Relaxed structures: In5N3P2

In In5N3P2, every P atom was replaced by As or Sb. Each began in the structure of In5N3P2, and the atoms and the lattice relaxed within its symmetry.

In5N3P2 (R3m), relaxed in PBEsol (VASP):
{"group": "R3m", "cell": {"a": 3.747, "c": 46.999}, "sites": [["In", "3a", 0, 0, 0.0036], ["In", "3a", 0, 0, 0.199], ["In", "3a", 0, 0, 0.3958], ["In", "3a", 0, 0, 0.6113], ["In", "3a", 0, 0, 0.788], ["N", "3a", 0, 0, 0.3498], ["N", "3a", 0, 0, 0.7424], ["N", "3a", 0, 0, 0.9573], ["P", "3a", 0, 0, 0.146], ["P", "3a", 0, 0, 0.5568]]}

In5N3As2 (R3m), relaxed in r2SCAN (VASP):
{"group": "R3m", "cell": {"a": 3.81, "c": 48.069}, "sites": [["As", "3a", 0, 0, 0.1452], ["As", "3a", 0, 0, 0.5581], ["In", "3a", 0, 0, 0.0043], ["In", "3a", 0, 0, 0.1989], ["In", "3a", 0, 0, 0.3949], ["In", "3a", 0, 0, 0.6135], ["In", "3a", 0, 0, 0.7856], ["N", "3a", 0, 0, 0.3498], ["N", "3a", 0, 0, 0.7409], ["N", "3a", 0, 0, 0.9588]]}

In5N3Sb2 (R3m), unstable to distortion according to a learned potential, relaxed in PBEsol (VASP):
{"group": "R3m", "cell": {"a": 3.461, "c": 60.064}, "sites": [["In", "3a", 0, 0, 0.2308], ["In", "3a", 0, 0, 0.3774], ["In", "3a", 0, 0, 0.6131], ["In", "3a", 0, 0, 0.8051], ["In", "3a", 0, 0, 0.995], ["N", "3a", 0, 0, 0.0308], ["N", "3a", 0, 0, 0.2669], ["N", "3a", 0, 0, 0.6488], ["Sb", "3a", 0, 0, 0.4254], ["Sb", "3a", 0, 0, 0.8567]]}

In5N3As2 (R3m), held on the lattice of In5N3P2, relaxed in r2SCAN (VASP):
{"group": "R3m", "cell": {"a": 3.77, "c": 47.022}, "sites": [["As", "3a", 0, 0, 0.1453], ["As", "3a", 0, 0, 0.5585], ["In", "3a", 0, 0, 0.0045], ["In", "3a", 0, 0, 0.199], ["In", "3a", 0, 0, 0.395], ["In", "3a", 0, 0, 0.6138], ["In", "3a", 0, 0, 0.7857], ["N", "3a", 0, 0, 0.3494], ["N", "3a", 0, 0, 0.7404], ["N", "3a", 0, 0, 0.9586]]}

In5N3As2 (R3m), held on the lattice of In5N3P2, relaxed in PBEsol (VASP):
{"group": "R3m", "cell": {"a": 3.747, "c": 47.0}, "sites": [["As", "3a", 0, 0, 0.4411], ["As", "3a", 0, 0, 0.8547], ["In", "3a", 0, 0, 0.2149], ["In", "3a", 0, 0, 0.3858], ["In", "3a", 0, 0, 0.6052], ["In", "3a", 0, 0, 0.801], ["In", "3a", 0, 0, 0.9955], ["N", "3a", 0, 0, 0.0413], ["N", "3a", 0, 0, 0.2599], ["N", "3a", 0, 0, 0.6507]]}
